Computed properties of Sr2Ir2Sn (C2/c)

The starting structure is a calculated one from the Open Quantum Materials Database.

r2SCAN: meta-GGA DFT (our DFT code), gave the structure
HSE06: hybrid DFT (our DFT code), at the r2SCAN geometry
PBEsol: plane-wave DFT (our DFT code), relaxed for itself
PET-OMAD-S: machine-learned potential, relaxed for itself

Computing times, on virtual CPUs of a shared Intel Xeon server
Method | k-points | One run
r2SCAN (our DFT code) | 7×7×4 | 3 min on 1 CPU
r2SCAN (VASP) | 7×7×4 | not given
PBEsol (our DFT code) | 7×7×4 | 2.6 min on 1 CPU
MS0 (VASP) | 7×7×4 | not given
r2SCAN+SOC (our DFT code) | 7×7×4 | 2.2 min on 4 CPUs
HISS (our DFT code) | 7×7×4 | 75 s on 12 CPUs
HSE06 (our DFT code) | 7×7×4 | 1.9 min on 12 CPUs
PET-OMAD-S | n/a | under 1 s on 1 CPU
One run is the wall time to compute the 10-atom cell from scratch, at fixed geometry with those k-points, plus any analysis of its bands, orbitals and charges, which differs between methods.

HSE06 tends to make a metal's bands too wide and its moments too large, so a GGA is often nearer to measurement. The density of states is a broadened average over interpolated bands, and can be 20% or more from the value at the Fermi level itself.

The crystal is monoclinic (C2/c). Its primitive cell in extended XYZ format, in Å:
10
Lattice="5.1174 -3.0695 -0.0002 5.1174 3.0695 -0.0002 -1.7226 0 7.8878" pbc="T T T"
Sr 1.248 0.846 1.12
Sr 7.264 -0.846 6.767
Sr 8.126 0.846 2.824
Sr 0.387 -0.846 5.064
Sn 4.687 0.57 1.972
Sn 3.826 -0.57 5.916
Ir 5.72 -0.95 4.011
Ir 2.792 0.95 3.877
Ir 1.931 -0.95 7.821
Ir 6.581 0.95 0.067

At 0 K, PBEsol finds no imaginary vibration at the zone centre.

Property | Method and value
Formation energy (eV/atom) | r2SCAN gives −0.556, PBEsol gives −0.451, PET-OMAD-S gives −0.448
Volume per atom (Å³) | r2SCAN gives 24.78, PBEsol gives 24.11, PET-OMAD-S gives 24.13
Bulk modulus (GPa) | PBEsol gives 79, PET-OMAD-S gives 73
Density of states at E_F (states/eV per atom) | r2SCAN gives 0.21, HSE06 gives 0.12, PBEsol gives 0.28
Shear modulus (GPa) | PBEsol gives 36, PET-OMAD-S gives 35
Debye temperature from elasticity (K) | PBEsol gives 226, PET-OMAD-S gives 222
Highest phonon at Γ (cm⁻¹) | PBEsol gives 200, PET-OMAD-S gives 192

It has no band gap in r2SCAN. It has none in HISS or HSE06 either.